Tetragonal Sc3TiZn4 from first principles

This crystal was modelled from Sc3TiIr4 (P4/mmm) by replacing Ir by Zn.

How was it computed?
r2SCAN: meta-GGA DFT (our DFT code), gave the structure
PBEsol: plane-wave DFT (our DFT code), relaxed for itself

Computing times, on virtual CPUs of a shared Intel Xeon server
Method | k-points | One run
r2SCAN (our DFT code) | 12×12×3 | 3 min on 1 CPU
PBEsol (our DFT code) | 12×12×3 | 2 min on 1 CPU
SCAN (GPAW) | 12×12×3 | not given
HSE06 (our DFT code) | 10×10×3 | 2.1 min on 6 CPUs
PBEsol+DMFT (w2dynamics) | 10×10×4 | not given
One run is the wall time to compute the 8-atom cell from scratch, at fixed geometry with those k-points, plus any analysis of its bands, orbitals and charges, which differs between methods. DMFT's k-points and times are for primitive cells, which can have fewer atoms, and one run covers its bands and all the iterations of its loop.

The resistivity is only the part that phonons cause in a perfect, ordered crystal, by the Boltzmann equation with harmonic phonons and no thermal expansion. In tests, half of 74 compounds measured 1.1 to 2 times r2SCAN's value, or 1.2 to 2.1 times PBEsol's, in part from their defects. A quarter measured more, carbides often several times as much, and a few about a third less than was computed. The mean over directions is the inverse of the mean conductivity, and is near a polycrystal's value.

Where are the atoms?
The crystal is tetragonal (P4/mmm). Its primitive cell in JSON:
{"lattice_angstrom": [[3.2689, 0.0, 0.0], [0.0, 3.2689, 0.0], [0.0, 0.0, 13.1804]], "species": ["Sc", "Sc", "Sc", "Ti", "Zn", "Zn", "Zn", "Zn"], "fractional": [[0.0, 0.0, 0.0], [0.0, 0.0, 0.2584], [0.0, 0.0, 0.7416], [0.0, 0.0, 0.5], [0.5, 0.5, 0.1303], [0.5, 0.5, 0.8697], [0.5, 0.5, 0.3895], [0.5, 0.5, 0.6105]]}

What does the calculation predict?
Method | Formation energy (eV/atom) | Volume per atom (Å³) | Resistivity from phonons at 300 K (mean over directions), in μΩ cm | Bulk modulus (GPa)
r2SCAN | −0.358 | 17.61 | 43.6 | n/a
PBEsol | −0.325 | 17.17 | 49.3 | 92

It has no band gap in r2SCAN, and the states at the Fermi level are mainly Sc d and Ti d. It has none in HSE06 either. Dynamical mean-field theory (PBEsol+DMFT in w2dynamics; U = 3.7 eV and J = 0.57 eV on Ti d) describes the paramagnet at 600 K. Such results depend on U and J. The paramagnet is a Fermi liquid. It has a mass enhancement of 1.1 and no large unscreened d moment.

What is known of its stability?
At 0 K, r2SCAN finds no imaginary vibration in a supercell of 256 atoms.